Trigonal KNa3Au8 from first principles

KNa3Au8 was derived from KAu2 (P63/mmc) by replacing 75% of the K by Na in an ordered pattern.

Method
The geometry is from PBE (VASP, 450 eV cutoff) under symmetry constraints. Values from the machine-learned potential PET-MAD-S 1.6 follow a separate relaxation.

Computing times, on virtual CPUs of a shared server
Method | k-points | One run
PBE (VASP) | 6×6×3 | 2.7 min on 1 CPU
PET-MAD-S 1.6 | n/a | under 1 s on 1 CPU
One run is the wall time to compute the 12-atom cell from scratch, at fixed geometry with those k-points, plus any analysis of its bands, orbitals and charges, which differs between methods.

The density of states is a broadened average over interpolated bands, and can be 20% or more from the value at the Fermi level itself.

Properties
Property | Method and value
Formation energy (eV/atom) | PBE gives −0.336, PET-MAD-S 1.6 gives −0.339
Volume per atom (Å³) | PBE gives 21.65, PET-MAD-S 1.6 gives 21.03
Bulk modulus (GPa) | PET-MAD-S 1.6 gives 71
Density of states within 0.4 eV of E_F (states/eV per atom) | PBE gives 0.24

It has no band gap in PBE, and the states at the Fermi level are mainly Au d, Au p and Au s.

Stability
At 0 K, PET-MAD-S 1.6 finds no imaginary vibration in a supercell of 48 atoms. Its PBE energy of mixing from KAu2 and NaAu2 in the P63/mmc structure is +8 meV/atom.

Structure
The crystal is trigonal, P3m1 (No. 156), with a = 5.638 Å, c = 9.439 Å. Its sites are Na 1b (1/3, 2/3, 0.562), 1c (2/3, 1/3, 0.444), 1b (1/3, 2/3, 0.927); K 1c (2/3, 1/3, 0.064); Au 3d (0.3373, 0.1687, 0.745), 3d (0.1691, 0.3382, 0.256), 1a (0, 0, 0.500), 1a (0, 0, 0.999).